Relaxed structures: Mn3FeNi2

Biaxial strain was applied to Mn3FeNi2 in the (110) plane. Positive strain is tensile. The atoms and the rest of the lattice relaxed, so that the only stress is the imposed one.

Mn3FeNi2 (P4/mmm), spin-polarized, relaxed in r2SCAN:
{"group": "P4/mmm", "cell": {"a": 2.859, "c": 9.301}, "sites": [["Fe", "1d", 0.5, 0.5, 0.5], ["Mn", "1a", 0, 0, 0], ["Mn", "2g", 0, 0, 0.3225], ["Ni", "2h", 0.5, 0.5, 0.1597]]}

Mn3FeNi2 (P4/mmm), -3% biaxial strain in the (110) plane, spin-polarized, relaxed in r2SCAN:
{"group": "Cmmm", "cell": {"a": 3.965, "b": 4.189, "c": 8.483}, "sites": [["Fe", "2c", 0, 0.5, 0.5], ["Mn", "2a", 0, 0, 0], ["Mn", "4k", 0, 0, 0.3288], ["Ni", "4l", 0, 0.5, 0.1631]]}

Mn3FeNi2 (P4/mmm), -3% biaxial strain in the (110) plane, spin-polarized, relaxed in PBEsol:
{"group": "Cmmm", "cell": {"a": 3.906, "b": 4.11, "c": 8.201}, "sites": [["Fe", "2c", 0, 0.5, 0.5], ["Mn", "2a", 0, 0, 0], ["Mn", "4k", 0, 0, 0.3386], ["Ni", "4l", 0, 0.5, 0.1686]]}

Mn3FeNi2 (P4/mmm), -1.5% biaxial strain in the (110) plane, spin-polarized, relaxed in r2SCAN:
{"group": "Cmmm", "cell": {"a": 4.026, "b": 4.159, "c": 8.614}, "sites": [["Fe", "2c", 0, 0.5, 0.5], ["Mn", "2a", 0, 0, 0], ["Mn", "4k", 0, 0, 0.3278], ["Ni", "4l", 0, 0.5, 0.1625]]}

Mn3FeNi2 (P4/mmm), -1.5% biaxial strain in the (110) plane, spin-polarized, relaxed in PBEsol:
{"group": "Cmmm", "cell": {"a": 3.966, "b": 4.069, "c": 8.328}, "sites": [["Fe", "2c", 0, 0.5, 0.5], ["Mn", "2a", 0, 0, 0], ["Mn", "4k", 0, 0, 0.3391], ["Ni", "4l", 0, 0.5, 0.1691]]}

Mn3FeNi2 (P4/mmm), +1.5% biaxial strain in the (110) plane, spin-polarized, relaxed in r2SCAN:
{"group": "Cmmm", "cell": {"a": 4.099, "b": 4.149, "c": 8.876}, "sites": [["Fe", "2c", 0, 0.5, 0.5], ["Mn", "2a", 0, 0, 0], ["Mn", "4k", 0, 0, 0.3256], ["Ni", "4l", 0, 0.5, 0.1614]]}

Mn3FeNi2 (P4/mmm), +1.5% biaxial strain in the (110) plane, spin-polarized, relaxed in PBEsol:
{"group": "Cmmm", "cell": {"a": 3.985, "b": 4.087, "c": 8.581}, "sites": [["Fe", "2c", 0, 0.5, 0.5], ["Mn", "2a", 0, 0, 0], ["Mn", "4k", 0, 0, 0.3399], ["Ni", "4l", 0, 0.5, 0.1698]]}

Mn3FeNi2 (P4/mmm), +3% biaxial strain in the (110) plane, spin-polarized, relaxed in r2SCAN:
{"group": "Cmmm", "cell": {"a": 4.069, "b": 4.21, "c": 9.008}, "sites": [["Fe", "2c", 0, 0.5, 0.5], ["Mn", "2a", 0, 0, 0], ["Mn", "4k", 0, 0, 0.3242], ["Ni", "4l", 0, 0.5, 0.1607]]}

Mn3FeNi2 (P4/mmm), +3% biaxial strain in the (110) plane, spin-polarized, relaxed in PBEsol:
{"group": "Cmmm", "cell": {"a": 3.943, "b": 4.147, "c": 8.708}, "sites": [["Fe", "2c", 0, 0.5, 0.5], ["Mn", "2a", 0, 0, 0], ["Mn", "4k", 0, 0, 0.3404], ["Ni", "4l", 0, 0.5, 0.1702]]}

Mn3FeNi2 (P4/mmm), +3% biaxial strain in the (110) plane, other dimensions held, spin-polarized, relaxed in r2SCAN:
{"group": "Cmmm", "cell": {"a": 4.088, "b": 4.21, "c": 9.008}, "sites": [["Fe", "2c", 0, 0.5, 0.5], ["Mn", "2a", 0, 0, 0], ["Mn", "4k", 0, 0, 0.3241], ["Ni", "4l", 0, 0.5, 0.1606]]}

Mn3FeNi2 (P4/mmm), +3% biaxial strain in the (110) plane, other dimensions held, spin-polarized, relaxed in PBEsol:
{"group": "Cmmm", "cell": {"a": 4.026, "b": 4.147, "c": 8.708}, "sites": [["Fe", "2c", 0, 0.5, 0.5], ["Mn", "2a", 0, 0, 0], ["Mn", "4k", 0, 0, 0.3404], ["Ni", "4l", 0, 0.5, 0.1701]]}
